Computed properties of SnZr3SeTe7 (Pm)

This crystal was derived from HfZr3SeTe7 (Pm; itself made from ZrTe2 by substitution) by replacing Hf by Sn.

Our DFT code relaxed the cell in r2SCAN+D3(BJ), with our DFT code's soft PAW datasets, plane waves to 500 eV, Gaussian smearing of 0.1 eV. A copy was also relaxed with the hybrid HSE06+D3(BJ) (our DFT code) and rVV10 (our DFT code).

Computing times, on virtual CPUs of a shared AMD EPYC server
Method | k-points | One run
r2SCAN+D3(BJ) (our DFT code) | 5×8×3 | 1.9 min on 2 CPUs
rVV10 (our DFT code) | 5×8×3 | 2.3 min on 1 CPU
r2SCAN (VASP) | 5×8×3 | not given
HSE06+D3(BJ) (our DFT code) | 5×8×3 | 2.4 min on 8 CPUs
One run is the wall time to compute the 12-atom cell from scratch, at fixed geometry with those k-points, plus any analysis of its bands, orbitals and charges, which differs between methods.

HSE06+D3(BJ) (our DFT code): In tests on layered crystals, this functional made a layer's own lattice about 1% too small, and put the layers about 3% too close. HSE06+D3(BJ) tends to make a metal's bands too wide and its moments too large, so a GGA is often nearer to measurement. The density of states is a broadened average over interpolated bands, and can be 20% or more from the value at the Fermi level itself.

The crystal is monoclinic (Pm). Its primitive cell in POSCAR format:
SnZr3SeTe7
1.0
7.0361 0 0.0241
0 3.9553 0
0.0468 0 13.4435
Se Zr Te Sn
1 3 7 1
Direct
0.6703 0 0.8776
0.9942 0 0.5022
0.5164 0.5 0.9781
0.494 0.5 0.5023
0.165 0.5 0.3712
0.3564 0 0.1238
0.1635 0.5 0.8682
0.3239 0 0.6334
0.6646 0 0.3717
0.8128 0.5 0.1293
0.8229 0.5 0.6332
0.0158 0 0.009

Formation energy (eV/atom): r2SCAN+D3(BJ) gives −0.867, HSE06+D3(BJ) gives −0.849, rVV10 gives −0.682
Volume per atom (Å³): r2SCAN+D3(BJ) gives 31.18, HSE06+D3(BJ) gives 28.33, rVV10 gives 31.89
Bulk modulus (GPa): rVV10 gives 29
Density of states within 0.4 eV of E_F (states/eV per atom): r2SCAN+D3(BJ) gives 0.25, HSE06+D3(BJ) gives 0.21, rVV10 gives 0.36
Shear modulus (GPa): rVV10 gives 14

It has no band gap in r2SCAN+D3(BJ), and the states at the Fermi level are mainly Te p and Zr d. It has none in HSE06+D3(BJ) either.

At 0 K, r2SCAN+D3(BJ) finds no imaginary vibration at the zone centre.